Computed properties of Sc2Cu2S5 (P42/m)

Sc2Cu2S5 was built from La2Cu2O5 (P42/m) by replacing O by S, then replacing La by Sc.

The geometry is from PBEsol (420 eV cutoff) under symmetry constraints. Values from the hybrid HSE06 and the machine-learned potential PET-OMat-S follow a separate relaxation.

Computing times, on virtual CPUs of a shared AMD EPYC server
Method | k-points | One run
PBEsol | 4×4×5 | 34 s on 1 CPU
r2SCAN | 4×4×5 | 43 s on 1 CPU
HSEsol | 4×4×5 | 65 s on 6 CPUs
HSE06 | 4×4×5 | 64 s on 6 CPUs
PET-OMat-S | n/a | under 1 s on 1 CPU
PBEsol+DMFT (w2dynamics) | 6×6×6 | not given
One run is the wall time to compute the 18-atom cell from scratch, at fixed geometry with those k-points, plus any analysis of its bands, orbitals and charges, which differs between methods. DMFT's k-points and times are for primitive cells, which can have fewer atoms, and one run covers its bands and all the iterations of its loop.

A machine-learned potential finds that this structure, once disturbed, distorts and gains at least 116 meV per atom. The formation energy's elemental references include the S8 molecule. HSE06 tends to make a metal's bands too wide and its moments too large, so a GGA is often nearer to measurement. The density of states is a broadened average over interpolated bands, and can be 20% or more from the value at the Fermi level itself.

The crystal is tetragonal (P42/m). Its primitive cell in extended XYZ format, in Å:
18
Lattice="7.1771 0 0 0 7.1771 0 0 0 6.2178" pbc="T T T"
S 0 0 1.554
S 0 0 4.663
S 1.39 4.349 1.486
S 5.787 2.828 4.731
S 2.828 1.39 4.595
S 4.349 5.787 1.623
S 5.787 2.828 1.486
S 1.39 4.349 4.731
S 4.349 5.787 4.595
S 2.828 1.39 1.623
Cu 2.941 5.051 0
Cu 4.236 2.127 0
Cu 2.127 2.941 3.109
Cu 5.051 4.236 3.109
Sc 0.825 1.884 0
Sc 6.352 5.293 0
Sc 5.293 0.825 3.109
Sc 1.884 6.352 3.109

At 0 K, PBEsol finds it unstable, with imaginary vibration at the zone centre (down to 72i cm⁻¹).

Property | Method and value
Formation energy (eV/atom) | PBEsol gives −0.974, HSE06 gives −1.017, PET-OMat-S gives −0.913
Volume per atom (Å³) | PBEsol gives 17.79, HSE06 gives 18.62, PET-OMat-S gives 18.61
Density of states within 0.4 eV of E_F (states/eV per atom) | PBEsol gives 0.32, HSE06 gives 0.23
Highest phonon at Γ (cm⁻¹) | PBEsol gives 348, PET-OMat-S gives 339

It has no band gap in PBEsol, and the states at the Fermi level are mainly S p and Cu d. It has none in HSEsol or HSE06 either. Dynamical mean-field theory (PBEsol+DMFT in w2dynamics; U = 9.4 eV and J = 0.98 eV on Cu d; a static U of 3 eV on S p) describes the paramagnet at 600 K. Such results depend on U and J, and some true Mott insulators stay metals. The paramagnet is a Fermi liquid. It has a mass enhancement of 1.0 and no large unscreened d moment.